Crystal record: Ni2Co4Al3 (P-3m1)

Ni2Co4Al3 was built from Ti2Co4Al3 (P-3m1) by replacing Ti by Ni.

Method
Structure relaxed by r2SCAN in our DFT code. Relaxed separately: the hybrid HSE06 (our DFT code).

Computing times, on virtual CPUs of a shared AMD EPYC server
Method | k-points | One run
r2SCAN (our DFT code) | 9×9×4 | 76 s on 1 CPU
r2SCAN+rVV10 (our DFT code) | 9×9×4 | 59 s on 1 CPU
HSE06 (our DFT code) | 9×9×4 | 55 s on 12 CPUs
HSEsol (our DFT code) | 9×9×4 | 57 s on 8 CPUs
PBEsol+DMFT (w2dynamics) | 12×12×6 | not given
One run is the wall time to compute the 9-atom cell from scratch, at fixed geometry with those k-points, plus any analysis of its bands, orbitals and charges, which differs between methods. DMFT's k-points and times are for primitive cells, which can have fewer atoms, and one run covers its bands and all the iterations of its loop.

A machine-learned potential finds that this structure, once disturbed, distorts and gains at least 105 meV per atom. r2SCAN tends to overstate a metal's moments. HSE06 tends to make a metal's bands too wide and its moments too large, so a GGA is often nearer to measurement. Bulk Ni2Co4Al3 was computed with parallel spins. At its relaxed geometry under PBEsol, one antiparallel start ends within 15 meV per magnetic atom, so the true order is left open. That test may not hold for r2SCAN, which finds much larger moments.

Structure
The crystal is trigonal (P-3m1). Its primitive cell in JSON:
{"lattice_angstrom": [[4.0538, 0.0, 0.0], [-2.0269, 3.5107, 0.0], [0.0, 0.0, 7.3119]], "species": ["Al", "Al", "Al", "Ni", "Ni", "Co", "Co", "Co", "Co"], "fractional": [[0.0, 0.0, 0.0], [0.3333, 0.6667, 0.5748], [0.6667, 0.3333, 0.4252], [0.3333, 0.6667, 0.2269], [0.6667, 0.3333, 0.7731], [0.0, 0.0, 0.339], [0.0, 0.0, 0.661], [0.3333, 0.6667, 0.8952], [0.6667, 0.3333, 0.1048]]}

Properties
Method | Formation energy (eV/atom) | Spin moment per atom (μB) | Volume per atom (Å³) | Bulk modulus (GPa)
r2SCAN | −0.219 | 0.73 | 11.56 | 172
HSE06 | −0.293 | 0.81 | 12.01 | n/a

It has no band gap in r2SCAN, and the states at the Fermi level are mainly Co d and Ni d. It has none in HSE06 or HSEsol either. PBEsol in our DFT code disagrees on the spin moment per atom, giving 0.45 μB. VdW-DF-cx+SOC in the program VASP disagrees on the spin moment per atom, giving 0.46 μB. r2SCAN-L in the program VASP has no result, as it failed a test of convergence. Dynamical mean-field theory (PBEsol+DMFT in w2dynamics; U = 7.3 eV and J = 0.88 eV on Co d; U = 8.5 eV and J = 0.93 eV on Ni d) describes the paramagnet at 600 K. Such results depend on U and J. The paramagnet is a Fermi liquid. It has a mass enhancement of 2.0 and no large unscreened d moment.

Stability
At 0 K, PBEsol in our DFT code finds no imaginary vibration at the zone centre, though the machine-learned potential SevenNet-l3i5 finds almost no stiffness against one strain.